Relaxed structures: ZrS

In ZrS, one Zr atom in 16 was replaced by Mg or La. All runs used one cell of 32 atoms, in which the atoms and the lattice relaxed.

ZrS (P4/nmm), relaxed in r2SCAN+SOC:
{"group": "P4/nmm", "origin": 2, "cell": {"a": 3.595, "c": 5.565}, "sites": [["S", "2c", 0.25, 0.25, 0.3008], ["Zr", "2c", 0.25, 0.25, 0.8147]]}

ZrS (P4/nmm), relaxed in HSE06:
{"group": "P4/nmm", "origin": 2, "cell": {"a": 3.565, "c": 5.562}, "sites": [["S", "2c", 0.25, 0.25, 0.3041], ["Zr", "2c", 0.25, 0.25, 0.8168]]}

ZrS (P4/nmm), relaxed in HISS:
{"group": "P4/nmm", "origin": 2, "cell": {"a": 3.559, "c": 5.576}, "sites": [["S", "2c", 0.25, 0.25, 0.3033], ["Zr", "2c", 0.25, 0.25, 0.8184]]}

Mg substituting for Zr in ZrS (P4/nmm), 1 in 16, relaxed in r2SCAN:
{"group": "I4mm", "cell": {"a": 10.231, "c": 11.051}, "sites": [["Mg", "2a", 0, 0, 0.7558], ["S", "2a", 0, 0, 0.5126], ["S", "2a", 0, 0, 0.9937], ["S", "4b", 0, 0.5, 0.038], ["S", "8c", 0.25, 0.25, 0.0218], ["S", "8d", 0, 0.245, 0.7341], ["S", "8d", 0, 0.2478, 0.2258], ["Zr", "2a", 0, 0, 0.2776], ["Zr", "4b", 0, 0.5, 0.2815], ["Zr", "8c", 0.2459, 0.2459, 0.2826], ["Zr", "8d", 0, 0.258, 0.4695], ["Zr", "8d", 0, 0.2626, 0.9714]]}

Mg substituting for Zr in ZrS (P4/nmm), 1 in 16, relaxed in PBEsol:
{"group": "I4mm", "cell": {"a": 10.126, "c": 10.808}, "sites": [["Mg", "2a", 0, 0, 0.7649], ["S", "2a", 0, 0, 0.0094], ["S", "2a", 0, 0, 0.517], ["S", "4b", 0, 0.5, 0.0306], ["S", "8c", 0.2498, 0.2498, 0.0234], ["S", "8d", 0, 0.2468, 0.7299], ["S", "8d", 0, 0.2491, 0.2259], ["Zr", "2a", 0, 0, 0.2766], ["Zr", "4b", 0, 0.5, 0.2793], ["Zr", "8c", 0.2476, 0.2476, 0.2807], ["Zr", "8d", 0, 0.2537, 0.4715], ["Zr", "8d", 0, 0.2579, 0.9716]]}

Mg substituting for Zr in ZrS (P4/nmm), 1 in 16, relaxed in r2SCAN+SOC:
{"group": "I4mm", "cell": {"a": 10.232, "c": 11.048}, "sites": [["Mg", "2a", 0, 0, 0.7558], ["S", "2a", 0, 0, 0.5122], ["S", "2a", 0, 0, 0.9934], ["S", "4b", 0, 0.5, 0.0383], ["S", "8c", 0.25, 0.25, 0.0216], ["S", "8d", 0, 0.2449, 0.7342], ["S", "8d", 0, 0.2478, 0.2259], ["Zr", "2a", 0, 0, 0.2774], ["Zr", "4b", 0, 0.5, 0.2815], ["Zr", "8c", 0.2458, 0.2458, 0.2826], ["Zr", "8d", 0, 0.2583, 0.4695], ["Zr", "8d", 0, 0.2629, 0.9715]]}

Mg substituting for Zr in ZrS (P4/nmm), 1 in 16, relaxed in HSE06:
{"group": "I4mm", "cell": {"a": 10.176, "c": 10.973}, "sites": [["Mg", "2a", 0, 0, 0.7587], ["S", "2a", 0, 0, 0.5116], ["S", "2a", 0, 0, 0.997], ["S", "4b", 0, 0.5, 0.0379], ["S", "8c", 0.25, 0.25, 0.521], ["S", "8d", 0, 0.2455, 0.7336], ["S", "8d", 0, 0.2484, 0.2264], ["Zr", "2a", 0, 0, 0.2759], ["Zr", "4b", 0, 0.5, 0.2821], ["Zr", "8c", 0.2457, 0.2457, 0.2825], ["Zr", "8d", 0, 0.2589, 0.4695], ["Zr", "8d", 0, 0.263, 0.9713]]}

Mg substituting for Zr in ZrS (P4/nmm), 1 in 16, relaxed in HISS:
{"group": "I4mm", "cell": {"a": 10.157, "c": 10.996}, "sites": [["Mg", "2a", 0, 0, 0.7566], ["S", "2a", 0, 0, 0.5112], ["S", "2a", 0, 0, 0.9952], ["S", "4b", 0, 0.5, 0.0387], ["S", "8c", 0.2499, 0.2499, 0.0211], ["S", "8d", 0, 0.2453, 0.7342], ["S", "8d", 0, 0.2484, 0.2262], ["Zr", "2a", 0, 0, 0.2758], ["Zr", "4b", 0, 0.5, 0.2832], ["Zr", "8c", 0.2454, 0.2454, 0.283], ["Zr", "8d", 0, 0.2588, 0.4689], ["Zr", "8d", 0, 0.263, 0.9709]]}

La substituting for Zr in ZrS (P4/nmm), 1 in 16, relaxed in r2SCAN:
{"group": "I4mm", "cell": {"a": 10.322, "c": 11.07}, "sites": [["La", "2a", 0, 0, 0.7582], ["S", "2a", 0, 0, 0.0229], ["S", "2a", 0, 0, 0.5022], ["S", "4b", 0, 0.5, 0.0255], ["S", "8c", 0.2499, 0.2499, 0.5225], ["S", "8d", 0, 0.2498, 0.2301], ["S", "8d", 0, 0.2638, 0.7298], ["Zr", "2a", 0, 0, 0.2738], ["Zr", "4b", 0, 0.5, 0.2846], ["Zr", "8c", 0.2495, 0.2495, 0.2818], ["Zr", "8d", 0, 0.2529, 0.4706], ["Zr", "8d", 0, 0.2567, 0.9709]]}

La substituting for Zr in ZrS (P4/nmm), 1 in 16, relaxed in PBEsol:
{"group": "I4mm", "cell": {"a": 10.234, "c": 10.823}, "sites": [["La", "2a", 0, 0, 0.7569], ["S", "2a", 0, 0, 0.0227], ["S", "2a", 0, 0, 0.5015], ["S", "4b", 0, 0.5, 0.0242], ["S", "8c", 0.2497, 0.2497, 0.0223], ["S", "8d", 0, 0.2502, 0.2306], ["S", "8d", 0, 0.2634, 0.7298], ["Zr", "2a", 0, 0, 0.2717], ["Zr", "4b", 0, 0.5, 0.2821], ["Zr", "8c", 0.2498, 0.2498, 0.2797], ["Zr", "8d", 0, 0.2504, 0.4736], ["Zr", "8d", 0, 0.255, 0.9727]]}

La substituting for Zr in ZrS (P4/nmm), 1 in 16, relaxed in r2SCAN+SOC:
{"group": "I4mm", "cell": {"a": 10.324, "c": 11.071}, "sites": [["La", "2a", 0, 0, 0.7582], ["S", "2a", 0, 0, 0.0226], ["S", "2a", 0, 0, 0.5018], ["S", "4b", 0, 0.5, 0.026], ["S", "8c", 0.2498, 0.2498, 0.5222], ["S", "8d", 0, 0.2498, 0.2301], ["S", "8d", 0, 0.2638, 0.73], ["Zr", "2a", 0, 0, 0.2734], ["Zr", "4b", 0, 0.5, 0.2847], ["Zr", "8c", 0.2493, 0.2493, 0.2817], ["Zr", "8d", 0, 0.254, 0.4705], ["Zr", "8d", 0, 0.2573, 0.9711]]}

La substituting for Zr in ZrS (P4/nmm), 1 in 16, relaxed in HSE06:
{"group": "I4mm", "cell": {"a": 10.266, "c": 10.998}, "sites": [["La", "2a", 0, 0, 0.7582], ["S", "2a", 0, 0, 0.0231], ["S", "2a", 0, 0, 0.5018], ["S", "4b", 0, 0.5, 0.0259], ["S", "8c", 0.2499, 0.2499, 0.5215], ["S", "8d", 0, 0.25, 0.2304], ["S", "8d", 0, 0.2641, 0.73], ["Zr", "2a", 0, 0, 0.2736], ["Zr", "4b", 0, 0.5, 0.2851], ["Zr", "8c", 0.2495, 0.2495, 0.2816], ["Zr", "8d", 0, 0.2542, 0.4707], ["Zr", "8d", 0, 0.2582, 0.9711]]}

La substituting for Zr in ZrS (P4/nmm), 1 in 16, relaxed in HISS:
{"group": "I4mm", "cell": {"a": 10.244, "c": 11.023}, "sites": [["La", "2a", 0, 0, 0.7588], ["S", "2a", 0, 0, 0.0234], ["S", "2a", 0, 0, 0.5026], ["S", "4b", 0, 0.5, 0.0259], ["S", "8c", 0.2499, 0.2499, 0.5225], ["S", "8d", 0, 0.2498, 0.2297], ["S", "8d", 0, 0.2642, 0.7296], ["Zr", "2a", 0, 0, 0.2746], ["Zr", "4b", 0, 0.5, 0.2856], ["Zr", "8c", 0.2494, 0.2494, 0.2824], ["Zr", "8d", 0, 0.2536, 0.4698], ["Zr", "8d", 0, 0.2576, 0.9704]]}
